Relaxed structures: AgCl

The amount of Te in AgCl was varied, by putting it in place of one Cl atom in cells of 54, 32 and 16 atoms. In each cell the atoms and the lattice relaxed.

AgCl (Fm-3m), relaxed in PBEsol:
{"group": "Fm-3m", "cell": {"a": 5.448}, "sites": [["Ag", "4b", 0, 0, 0.5], ["Cl", "4a", 0, 0, 0]]}

AgCl (Fm-3m), relaxed in HSE06:
{"group": "Fm-3m", "cell": {"a": 5.6}, "sites": [["Ag", "4b", 0, 0, 0.5], ["Cl", "4a", 0, 0, 0]]}

Te substituting for Cl in AgCl (Fm-3m), 3.7% Te, spin-polarized, relaxed in PBEsol:
{"group": "Fm-3m", "cell": {"a": 16.392}, "sites": [["Ag", "4a", 0, 0, 0], ["Ag", "24e", 0, 0, 0.3314], ["Ag", "32f", 0.1663, 0.1663, 0.3337], ["Ag", "48h", 0, 0.1666, 0.1666], ["Cl", "24e", 0, 0, 0.1674], ["Cl", "32f", 0.1667, 0.1667, 0.1667], ["Cl", "48i", 0, 0.17, 0.33], ["Te", "4b", 0, 0, 0.5]]}

Te substituting for Cl in AgCl (Fm-3m), 3.7% Te, spin-polarized, relaxed in r2SCAN:
{"group": "Fm-3m", "cell": {"a": 16.685}, "sites": [["Ag", "4a", 0, 0, 0], ["Ag", "24e", 0, 0, 0.3319], ["Ag", "32f", 0.1665, 0.1665, 0.3335], ["Ag", "48h", 0, 0.1666, 0.1666], ["Cl", "24e", 0, 0, 0.1676], ["Cl", "32f", 0.1667, 0.1667, 0.1667], ["Cl", "48i", 0, 0.1698, 0.3302], ["Te", "4b", 0, 0, 0.5]]}

Te substituting for Cl in AgCl (Fm-3m), 6.25% Te, relaxed in PBEsol (doubtful: the cells may differ in a second way, such as a distortion that only some of them made, so their differences needn't come from the stated change):
32
Lattice="-0.2319 -7.7597 5.2881 -7.3311 -0.1228 -5.8756 0.2867 -8.0406 -5.6831" pbc="T T T"
Ag -5.965 -7.318 -10.076
Cl -2.698 -7.161 -7.388
Cl -6.277 -10.874 -7.296
Ag -4.495 -9.03 -7.323
Cl -6.362 -6.887 -7.254
Cl -6.278 -3.09 -7.205
Ag -4.335 -5.034 -7.071
Ag -6.368 -6.945 -4.685
Te -0.735 -5.616 -4.685
Cl -4.555 -12.734 -4.6
Ag -6.872 -11.182 -4.59
Cl -4.55 -9.009 -4.577
Ag -6.415 -3.077 -4.452
Ag -2.666 -11.003 -4.442
Ag -2.871 -7.194 -4.412
Cl -4.544 -1.081 -4.373
Cl -0.733 -9.279 -4.298
Cl -4.527 -4.814 -4.321
Ag -2.207 -3.305 -4.142
Cl -6.401 -7.097 -2.094
Ag -0.824 -12.837 -2.011
Ag -0.865 -4.752 -2.029
Ag -4.552 -8.899 -1.827
Ag -0.885 -8.747 -1.65
Cl -2.781 -10.75 -1.617
Cl -2.756 -6.721 -1.552
Ag -4.799 -4.889 -1.606
Cl -2.757 -2.859 -1.511
Ag -0.893 -0.906 -1.358
Ag -2.94 -6.815 1.01
Cl -1 -8.769 1.104
Cl -1.002 -4.893 1.193

Te substituting for Cl in AgCl (Fm-3m), 12.5% Te, relaxed in PBEsol:
16
Lattice="-4.1555 3.889 5.3161 3.6089 3.8858 5.6986 -0.0033 7.7746 0" pbc="T T T"
Te -1.042 2.914 1.335
Cl -1.045 6.801 1.346
Cl -3.071 8.695 3.995
Ag -1.18 6.801 4.088
Ag -1.181 10.689 4.097
Cl 0.712 4.906 4.181
Cl 0.818 8.801 4.186
Ag 2.703 6.799 4.272
Ag 2.7 10.686 4.278
Ag -3.248 8.756 6.746
Ag -3.25 12.624 6.747
Cl -1.315 6.799 6.83
Cl -1.318 10.687 6.841
Ag 0.615 8.752 6.937
Ag 0.613 12.621 6.937
Cl 0.431 8.686 9.688
